Relaxed structures: SnGe3O8

A uniaxial stress strained SnGe3O8 along [001]. Positive strain is tensile. Indices refer to the conventional cell of the ordered crystal (Cmmm). On the tetragonal axes of the simpler crystal in which Ge and Sn aren't told apart, [001] is of the type <001>. The atoms and the rest of the lattice relaxed, so that the only stress is the imposed one.

SnGe3O8 (Cmmm), relaxed in PBE (VASP):
{"group": "Cmmm", "cell": {"a": 6.419, "b": 6.513, "c": 5.999}, "sites": [["Ge", "2b", 0, 0.5, 0], ["Ge", "4k", 0, 0, 0.2432], ["O", "4i", 0, 0.1935, 0], ["O", "4j", 0, 0.1813, 0.5], ["O", "8o", 0.1992, 0.5, 0.2339], ["Sn", "2c", 0, 0.5, 0.5]]}

SnGe3O8 (Cmmm), relaxed in r2SCAN+D3(BJ) (VASP):
{"group": "Cmmm", "cell": {"a": 6.314, "b": 6.399, "c": 5.934}, "sites": [["Ge", "2b", 0, 0.5, 0], ["Ge", "4k", 0, 0, 0.2434], ["O", "4i", 0, 0.1953, 0], ["O", "4j", 0, 0.1822, 0.5], ["O", "8o", 0.2004, 0.5, 0.2344], ["Sn", "2c", 0, 0.5, 0.5]]}

SnGe3O8 (Cmmm), -1.5% uniaxial strain along [001], relaxed in PBE (VASP):
{"group": "Cmmm", "cell": {"a": 6.46, "b": 6.545, "c": 5.909}, "sites": [["Ge", "2b", 0, 0.5, 0], ["Ge", "4k", 0, 0, 0.2435], ["O", "4i", 0, 0.193, 0], ["O", "4j", 0, 0.1812, 0.5], ["O", "8o", 0.1992, 0.5, 0.2337], ["Sn", "2c", 0, 0.5, 0.5]]}

SnGe3O8 (Cmmm), -1.5% uniaxial strain along [001], relaxed in r2SCAN+D3(BJ) (VASP):
{"group": "Cmmm", "cell": {"a": 6.351, "b": 6.428, "c": 5.846}, "sites": [["Ge", "2b", 0, 0.5, 0], ["Ge", "4k", 0, 0, 0.2437], ["O", "4i", 0, 0.1952, 0], ["O", "4j", 0, 0.1824, 0.5], ["O", "8o", 0.2007, 0.5, 0.2343], ["Sn", "2c", 0, 0.5, 0.5]]}

SnGe3O8 (Cmmm), -3% uniaxial strain along [001], relaxed in PBE (VASP):
{"group": "Cmmm", "cell": {"a": 6.503, "b": 6.578, "c": 5.819}, "sites": [["Ge", "2b", 0, 0.5, 0], ["Ge", "4k", 0, 0, 0.2438], ["O", "4i", 0, 0.1925, 0], ["O", "4j", 0, 0.1812, 0.5], ["O", "8o", 0.1992, 0.5, 0.2335], ["Sn", "2c", 0, 0.5, 0.5]]}

SnGe3O8 (Cmmm), -3% uniaxial strain along [001], relaxed in r2SCAN+D3(BJ) (VASP):
{"group": "Cmmm", "cell": {"a": 6.39, "b": 6.458, "c": 5.757}, "sites": [["Ge", "2b", 0, 0.5, 0], ["Ge", "4k", 0, 0, 0.244], ["O", "4i", 0, 0.1951, 0], ["O", "4j", 0, 0.1826, 0.5], ["O", "8o", 0.201, 0.5, 0.2343], ["Sn", "2c", 0, 0.5, 0.5]]}

SnGe3O8 (Cmmm), -4.5% uniaxial strain along [001], relaxed in PBE (VASP):
{"group": "Cmmm", "cell": {"a": 6.547, "b": 6.612, "c": 5.729}, "sites": [["Ge", "2b", 0, 0.5, 0], ["Ge", "4k", 0, 0, 0.2441], ["O", "4i", 0, 0.192, 0], ["O", "4j", 0, 0.1811, 0.5], ["O", "8o", 0.1992, 0.5, 0.2334], ["Sn", "2c", 0, 0.5, 0.5]]}

SnGe3O8 (Cmmm), -4.5% uniaxial strain along [001], relaxed in r2SCAN+D3(BJ) (VASP):
{"group": "Cmmm", "cell": {"a": 6.428, "b": 6.488, "c": 5.668}, "sites": [["Ge", "2b", 0, 0.5, 0], ["Ge", "4k", 0, 0, 0.2442], ["O", "4i", 0, 0.1951, 0], ["O", "4j", 0, 0.1829, 0.5], ["O", "8o", 0.2014, 0.5, 0.2342], ["Sn", "2c", 0, 0.5, 0.5]]}

SnGe3O8 (Cmmm), -4.5% uniaxial strain along [001], other dimensions held, relaxed in PBE (VASP):
{"group": "Cmmm", "cell": {"a": 6.419, "b": 6.513, "c": 5.729}, "sites": [["Ge", "2b", 0, 0.5, 0], ["Ge", "4k", 0, 0, 0.2439], ["O", "4i", 0, 0.1945, 0], ["O", "4j", 0, 0.1822, 0.5], ["O", "8o", 0.201, 0.5, 0.2334], ["Sn", "2c", 0, 0.5, 0.5]]}

SnGe3O8 (Cmmm), -4.5% uniaxial strain along [001], other dimensions held, relaxed in r2SCAN+D3(BJ) (VASP):
{"group": "Cmmm", "cell": {"a": 6.314, "b": 6.399, "c": 5.668}, "sites": [["Ge", "2b", 0, 0.5, 0], ["Ge", "4k", 0, 0, 0.244], ["O", "4i", 0, 0.1969, 0], ["O", "4j", 0, 0.1837, 0.5], ["O", "8o", 0.2025, 0.5, 0.2342], ["Sn", "2c", 0, 0.5, 0.5]]}
